Hexagonal Hf3SnC2 from first principles

This crystal was derived from Hf3GaC2 (P63/mmc) by replacing Ga by Sn.

How was it computed?
r2SCAN: meta-GGA DFT (VASP), gave the structure
PET-MAD-S 1.6: machine-learned potential, relaxed for itself
BEEF-vdW: plane-wave DFT (VASP), relaxed for itself

Computing times, on virtual CPUs of a shared Intel Xeon server
Method | k-points | One run
r2SCAN (VASP) | 10×10×2 | 2.7 min on 4 CPUs
BEEF-vdW (VASP) | 10×10×2 | 3.1 min on 2 CPUs
PET-MAD-S 1.6 | n/a | under 1 s on 1 CPU
One run is the wall time to compute the 12-atom cell from scratch, at fixed geometry with those k-points, plus any analysis of its bands, orbitals and charges, which differs between methods.

The formation energy's elemental references include diamond-cubic C. BEEF-vdW is a GGA with nonlocal correlation for dispersion forces, fitted with surface chemistry in mind. The density of states is a broadened average over interpolated bands, and can be 20% or more from the value at the Fermi level itself.

Where are the atoms?
The crystal is hexagonal (P63/mmc). Its primitive cell in POSCAR format:
Hf3SnC2
1.0
3.3193 0 0
-1.6596 2.8746 0
0 0 19.6917
C Sn Hf
4 2 6
Direct
0.3333 0.6667 0.5696
0.6667 0.3333 0.4304
0.6667 0.3333 0.0696
0.3333 0.6667 0.9304
0 0 0.25
0 0 0.75
0 0 0
0 0 0.5
0.3333 0.6667 0.128
0.6667 0.3333 0.872
0.6667 0.3333 0.628
0.3333 0.6667 0.372

What does the calculation predict?
Method | Formation energy (eV/atom) | Volume per atom (Å³) | Bulk modulus (GPa) | Density of states within 0.4 eV of E_F (states/eV per atom)
r2SCAN | −1.014 | 15.66 | n/a | 0.24
PET-MAD-S 1.6 | −0.977 | 15.68 | 144 | n/a
BEEF-vdW | −0.880 | 15.88 | n/a | 0.26

It has no band gap in r2SCAN, and the states at the Fermi level are mainly Hf d.

What has been measured?
The measured lattice constant a is 3.3162 Å (quoted by Hadi et al., 2018), while r2SCAN gives 3.319 Å. The measured lattice constant c is 19.611 Å (quoted by Hadi et al., 2018), while r2SCAN gives 19.692 Å.

What is known of its stability?
At 0 K, PET-MAD-S 1.6 finds no imaginary vibration in a supercell of 48 atoms.